Relaxed structures: TiNbCo5Pt

In TiNbCo5Pt, every Nb atom was replaced by Mo, Ta or W. Each began in the structure of TiNbCo5Pt, and the atoms and the lattice relaxed within its symmetry.

TiNbCo5Pt (Pmm2), relaxed in vdW-DF-cx (VASP):
{"group": "Pmm2", "cell": {"a": 3.596, "b": 3.658, "c": 7.302}, "sites": [["Co", "1b", 0, 0.5, 0.2543], ["Co", "1c", 0.5, 0, 0.2545], ["Co", "1c", 0.5, 0, 0.7468], ["Co", "1d", 0.5, 0.5, 0.0083], ["Co", "1d", 0.5, 0.5, 0.491], ["Nb", "1a", 0, 0, 0.0136], ["Pt", "1b", 0, 0.5, 0.7442], ["Ti", "1a", 0, 0, 0.4873]]}

TiNbCo5Pt (Pmm2), relaxed in mBEEF (VASP):
{"group": "Pmm2", "cell": {"a": 3.586, "b": 3.636, "c": 7.263}, "sites": [["Co", "1b", 0, 0.5, 0.2526], ["Co", "1c", 0.5, 0, 0.2526], ["Co", "1c", 0.5, 0, 0.7476], ["Co", "1d", 0.5, 0.5, 0.0072], ["Co", "1d", 0.5, 0.5, 0.4923], ["Nb", "1a", 0, 0, 0.0131], ["Pt", "1b", 0, 0.5, 0.7461], ["Ti", "1a", 0, 0, 0.4885]]}

TiNbCo5Pt (Pmm2), relaxed in HSEsol (our DFT code):
{"group": "Pmm2", "cell": {"a": 3.564, "b": 3.614, "c": 7.217}, "sites": [["Co", "1b", 0, 0.5, 0.2529], ["Co", "1c", 0.5, 0, 0.253], ["Co", "1c", 0.5, 0, 0.7476], ["Co", "1d", 0.5, 0.5, 0.0071], ["Co", "1d", 0.5, 0.5, 0.4927], ["Nb", "1a", 0, 0, 0.0143], ["Pt", "1b", 0, 0.5, 0.7459], ["Ti", "1a", 0, 0, 0.4865]]}

TiMoCo5Pt (Pmm2), relaxed in PBEsol (our DFT code):
{"group": "Pmm2", "cell": {"a": 3.564, "b": 3.625, "c": 7.247}, "sites": [["Co", "1b", 0, 0.5, 0.246], ["Co", "1c", 0.5, 0, 0.2464], ["Co", "1c", 0.5, 0, 0.7574], ["Co", "1d", 0.5, 0.5, 0.0081], ["Co", "1d", 0.5, 0.5, 0.4912], ["Mo", "1a", 0, 0, 0.0151], ["Pt", "1b", 0, 0.5, 0.7479], ["Ti", "1a", 0, 0, 0.4879]]}

TiMoCo5Pt (Pmm2), relaxed in HSEsol (our DFT code):
{"group": "Pmm2", "cell": {"a": 3.536, "b": 3.585, "c": 7.182}, "sites": [["Co", "1b", 0, 0.5, 0.2471], ["Co", "1c", 0.5, 0, 0.2454], ["Co", "1c", 0.5, 0, 0.7586], ["Co", "1d", 0.5, 0.5, 0.0077], ["Co", "1d", 0.5, 0.5, 0.4915], ["Mo", "1a", 0, 0, 0.0153], ["Pt", "1b", 0, 0.5, 0.7479], ["Ti", "1a", 0, 0, 0.4865]]}

TiTaCo5Pt (Pmm2), relaxed in PBEsol (our DFT code):
{"group": "Pmm2", "cell": {"a": 3.589, "b": 3.649, "c": 7.279}, "sites": [["Co", "1b", 0, 0.5, 0.2536], ["Co", "1c", 0.5, 0, 0.2537], ["Co", "1c", 0.5, 0, 0.748], ["Co", "1d", 0.5, 0.5, 0.0082], ["Co", "1d", 0.5, 0.5, 0.4912], ["Pt", "1b", 0, 0.5, 0.7452], ["Ta", "1a", 0, 0, 0.0129], ["Ti", "1a", 0, 0, 0.4871]]}

TiTaCo5Pt (Pmm2), relaxed in HSEsol (our DFT code):
{"group": "Pmm2", "cell": {"a": 3.567, "b": 3.616, "c": 7.22}, "sites": [["Co", "1b", 0, 0.5, 0.2531], ["Co", "1c", 0.5, 0, 0.2535], ["Co", "1c", 0.5, 0, 0.7477], ["Co", "1d", 0.5, 0.5, 0.007], ["Co", "1d", 0.5, 0.5, 0.493], ["Pt", "1b", 0, 0.5, 0.7458], ["Ta", "1a", 0, 0, 0.0137], ["Ti", "1a", 0, 0, 0.4861]]}

TiWCo5Pt (Pmm2), relaxed in PBEsol (our DFT code):
{"group": "Pmm2", "cell": {"a": 3.567, "b": 3.631, "c": 7.252}, "sites": [["Co", "1b", 0, 0.5, 0.2467], ["Co", "1c", 0.5, 0, 0.2472], ["Co", "1c", 0.5, 0, 0.7573], ["Co", "1d", 0.5, 0.5, 0.008], ["Co", "1d", 0.5, 0.5, 0.4913], ["Pt", "1b", 0, 0.5, 0.7475], ["Ti", "1a", 0, 0, 0.4874], ["W", "1a", 0, 0, 0.0146]]}

TiWCo5Pt (Pmm2), relaxed in vdW-DF-cx (VASP):
{"group": "Pmm2", "cell": {"a": 3.571, "b": 3.635, "c": 7.26}, "sites": [["Co", "1b", 0, 0.5, 0.2467], ["Co", "1c", 0.5, 0, 0.2471], ["Co", "1c", 0.5, 0, 0.7574], ["Co", "1d", 0.5, 0.5, 0.0082], ["Co", "1d", 0.5, 0.5, 0.491], ["Pt", "1b", 0, 0.5, 0.7475], ["Ti", "1a", 0, 0, 0.4872], ["W", "1a", 0, 0, 0.015]]}

TiWCo5Pt (Pmm2), relaxed in mBEEF (VASP):
{"group": "Pmm2", "cell": {"a": 3.556, "b": 3.616, "c": 7.23}, "sites": [["Co", "1b", 0, 0.5, 0.2456], ["Co", "1c", 0.5, 0, 0.2456], ["Co", "1c", 0.5, 0, 0.7576], ["Co", "1d", 0.5, 0.5, 0.0072], ["Co", "1d", 0.5, 0.5, 0.4919], ["Pt", "1b", 0, 0.5, 0.7492], ["Ti", "1a", 0, 0, 0.4883], ["W", "1a", 0, 0, 0.0146]]}

TiWCo5Pt (Pmm2), relaxed in HSEsol (our DFT code):
{"group": "Pmm2", "cell": {"a": 3.542, "b": 3.592, "c": 7.186}, "sites": [["Co", "1b", 0, 0.5, 0.2478], ["Co", "1c", 0.5, 0, 0.2463], ["Co", "1c", 0.5, 0, 0.7585], ["Co", "1d", 0.5, 0.5, 0.0076], ["Co", "1d", 0.5, 0.5, 0.4916], ["Pt", "1b", 0, 0.5, 0.7472], ["Ti", "1a", 0, 0, 0.4862], ["W", "1a", 0, 0, 0.0148]]}

TiWCo5Pt (Pmm2), relaxed in HSE06 (our DFT code):
{"group": "Pmm2", "cell": {"a": 3.574, "b": 3.619, "c": 7.246}, "sites": [["Co", "1b", 0, 0.5, 0.2475], ["Co", "1c", 0.5, 0, 0.2456], ["Co", "1c", 0.5, 0, 0.7592], ["Co", "1d", 0.5, 0.5, 0.0075], ["Co", "1d", 0.5, 0.5, 0.4917], ["Pt", "1b", 0, 0.5, 0.7474], ["Ti", "1a", 0, 0, 0.4863], ["W", "1a", 0, 0, 0.0147]]}
